Relaxed structures: Ga2Al3P2As3

One point defect at a time was put into Ga2Al3P2As3: Al vacancy (site 2 of 3); Ga vacancy (next to 1 As and 3 P); As vacancy (site 2 of 3). The perfect cell has 30 atoms. Its lattice was held, and the atoms relaxed.

Ga2Al3P2As3 (Cm), relaxed in PBE (VASP):
{"group": "Cm", "cell": {"a": 13.232, "b": 3.993, "c": 9.774, "beta": 119.55}, "sites": [["Al", "2a", 0.0061, 0, 0.0101], ["Al", "2a", 0.2952, 0.5, 0.1978], ["Al", "2a", 0.3957, 0, 0.6006], ["As", "2a", 0.3009, 0.5, 0.9484], ["As", "2a", 0.3994, 0, 0.35], ["As", "2a", 0.4998, 0.5, 0.7529], ["Ga", "2a", 0.1033, 0.5, 0.4006], ["Ga", "2a", 0.1998, 0, 0.7908], ["P", "2a", 0.1009, 0.5, 0.1532], ["P", "2a", 0.1989, 0, 0.5455]]}

A neutral Al vacancy (site 2 of 3) in Ga2Al3P2As3 (Cm), 30-atom cell, spin-polarized, relaxed in PBE (VASP):
29
Lattice="6.6159 -5.9896 -0.0033 6.6159 5.9896 -0.0033 -4.8158 0 8.5057" pbc="T T T"
As 9.082 -1.997 0.251
As 2.376 -0.003 0.437
As 8.992 1.999 0.434
Ga 9.56 -0.05 1.728
Ga 2.944 2.047 1.731
Ga 2.978 -1.997 1.781
As 5.407 -5.974 2.116
As 5.46 -1.997 2.092
As 5.407 1.981 2.116
Al 6.066 3.993 3.39
Al 6.05 -3.975 3.462
Al 6.05 -0.018 3.462
P 8.414 -0.014 3.845
P 1.799 2.01 3.848
P 1.796 -1.997 3.865
Ga 2.412 -3.992 5.095
Ga 2.412 -0.001 5.095
Ga 2.333 3.993 5.113
As 4.81 3.993 5.526
As 4.837 -3.84 5.629
As 4.837 -0.153 5.629
Al -1.166 0.054 6.815
Al 5.45 1.942 6.811
P 1.195 -3.994 7.184
P 1.195 0.001 7.184
P 1.194 3.993 7.209
Al 1.806 -1.997 8.382
Al 8.35 -0.002 8.406
Al 1.734 1.999 8.409

A neutral Ga vacancy (next to 1 As and 3 P) in Ga2Al3P2As3 (Cm), 30-atom cell, spin-polarized, relaxed in PBE (VASP):
29
Lattice="6.6159 -5.9896 -0.0033 6.6159 5.9896 -0.0033 -4.8158 0 8.5057" pbc="T T T"
As 9 -1.998 0.422
As 9 1.998 0.422
As 2.397 0 0.452
Ga 2.96 -2.004 1.833
Ga 9.574 0 1.778
Ga 2.96 2.004 1.833
As 5.438 -2 2.094
As -1.179 0 2.112
As 5.438 2 2.094
Al 6.133 -4.003 3.416
Al 6.035 0 3.42
Al 6.133 4.003 3.416
P 1.838 -1.984 3.908
P 8.398 0 3.862
P 1.838 1.984 3.908
Ga 2.359 -3.978 5.076
Ga 2.359 3.978 5.076
As 4.818 -4.002 5.522
As 4.664 0 5.492
As 4.818 4.002 5.522
Al 5.439 -1.969 6.78
Al -1.109 0 6.828
Al 5.439 1.969 6.78
P 1.196 -4.006 7.185
P 1.226 0 7.182
P 1.196 4.006 7.185
Al 1.759 -1.982 8.382
Al 8.381 0 8.408
Al 1.759 1.982 8.382

A neutral As vacancy (site 2 of 3) in Ga2Al3P2As3 (Cm), 30-atom cell, spin-polarized, relaxed in PBE (VASP):
29
Lattice="6.6159 -5.9896 -0.0033 6.6159 5.9896 -0.0033 -4.8158 0 8.5057" pbc="T T T"
As 9.001 -1.944 0.348
As 9.001 1.944 0.348
As 2.388 0 0.424
Ga 2.97 -2.025 1.734
Ga 2.97 2.025 1.734
Ga 9.52 0 1.788
As 12.006 0 2.108
As 5.417 -1.949 2.183
As 5.417 1.949 2.183
Al 6.065 -3.995 3.401
Al 6.065 3.995 3.401
Al 5.985 0 3.663
P 1.797 -2.017 3.824
P 1.797 2.017 3.824
P 8.379 0 3.921
Ga 2.543 0 5.039
Ga 2.375 -3.972 5.106
Ga 2.375 3.972 5.106
As 4.832 -3.896 5.543
As 4.832 3.896 5.543
Al 5.492 -1.743 6.704
Al 5.492 1.743 6.704
Al -1.142 0 6.81
P 1.216 0 7.148
P 1.198 -3.992 7.219
P 1.198 3.992 7.219
Al 1.734 -1.949 8.44
Al 8.383 0 8.426
Al 1.734 1.949 8.44
